Orthorhombic Ag10NiPdSn4 from first principles

This crystal was modelled from Ag5NiSn2 (Pmm2; itself made from Ag3Sn by substitution) by replacing 50% of the Ni by Pd in an ordered pattern.

PBEsol: plane-wave DFT (VASP), gave the structure
PET-OMat-S: machine-learned potential, relaxed for itself
r2SCAN: meta-GGA DFT (VASP), relaxed for itself

Computing times, on virtual CPUs of a shared server
Method | k-points | One run
PBEsol (VASP) | 5×5×5 | 2.3 min on 6 CPUs
r2SCAN (VASP) | 5×5×5 | 4.1 min on 16 CPUs
PET-OMat-S | n/a | under 1 s on 1 CPU
One run is the wall time to compute the 16-atom cell from scratch, at fixed geometry with those k-points, plus any analysis of its bands, orbitals and charges, which differs between methods.

The density of states is a broadened average over interpolated bands, and can be 20% or more from the value at the Fermi level itself. The properties listed below are for a state with no moment on Ni.

The crystal is orthorhombic, Fmm2 (No. 42), with a = 9.327 Å, b = 11.528 Å, c = 10.363 Å. Its sites are Pd 4a (0, 0, 0.5753); Ni 4a (0, 0, 0.0722); Ag 8b (1/4, 1/4, 0.4140), 8c (0, 0.1212, 0.3266), 8c (0, 0.3772, 0.3275), 16e (0.248, 0.1234, 0.1725); Sn 8c (0, 0.2466, 0.0819), 8d (0.255, 0, 0.4314).

At 0 K, PET-OMat-S finds it unstable against strain.

Formation energy (eV/atom): PBEsol gives −0.071, PET-OMat-S gives −0.047
Volume per atom (Å³): PBEsol gives 17.41, PET-OMat-S gives 18.58, r2SCAN gives 18.01
Density of states within 0.4 eV of E_F (states/eV per atom): PBEsol gives 0.34, r2SCAN gives 0.33

It has no band gap in PBEsol.